Monoclinic Pb6STe5 from first principles

The starting structure is that of PbTe (Fm-3m), with 1/6 of the Te replaced by S in one ordered arrangement.

How was it computed?
We optimised the atoms and lattice with plane-wave PBEsol in our DFT code, keeping the symmetry. We then ran the hybrid HSE06 (our DFT code) on the result. For comparison we relaxed it with the machine-learned potential MACE-MPA-0.

Computing times, on virtual CPUs of a shared Intel Xeon server
Method | k-points | One run
PBEsol (our DFT code) | 7×4×7 | 3.2 min on 4 CPUs
r2SCAN (VASP) | 7×4×7 | not given
TASK (GPAW) | 7×4×7 | not given
r2SCAN50 (VASP) | 4×2×4 | not given
HSE06 (our DFT code) | 7×4×7 | 2.9 min on 16 CPUs
MACE-MPA-0 | n/a | under 1 s on 1 CPU
One run is the wall time to compute the 12-atom cell from scratch, at fixed geometry with those k-points, plus any analysis of its bands, orbitals and charges, which differs between methods.

Spin-orbit coupling is left out of the properties listed below, though the crystal holds Pb and Te. The formation energy's elemental references include the S8 molecule.

Where are the atoms?
The crystal is monoclinic (C2/m). Its primitive cell in POSCAR format:
Pb6STe5
1.0
0 4.4928 0
-2.5932 0 7.3341
11.6569 -2.2464 -0.0044
S Te Pb
1 5 6
Direct
0 0 0
0.6688 0.0036 0.3375
0.3312 0.9964 0.6625
0.5 0.5 0
0.1591 0.491 0.3183
0.8409 0.509 0.6817
0.0797 0.7653 0.1593
0.7478 0.7363 0.4956
0.4248 0.7753 0.8497
0.5752 0.2247 0.1503
0.2522 0.2637 0.5044
0.9203 0.2347 0.8407

What is known of its stability?
At 0 K, MACE-MPA-0 finds a vibration that is very soft or unstable.

What does the calculation predict?
Band gap (eV): PBEsol gives 0.58, HSE06 gives 1.02
Formation energy (eV/atom): PBEsol gives −0.390, MACE-MPA-0 gives −0.438
Volume per atom (Å³): PBEsol gives 32.00, MACE-MPA-0 gives 33.98
Bulk modulus (GPa): MACE-MPA-0 gives 39

In PBEsol the gap is direct; the valence edge is mainly Te p and Pb s; the conduction edge is mainly Pb p. r2SCAN50 typically makes a semiconductor's gap 2.2 eV too wide. The hybrid r2SCAN50 in the program VASP disagrees on the band gap, giving 2.65 eV. TASK in the program GPAW disagrees on the band gap, giving 1.50 eV.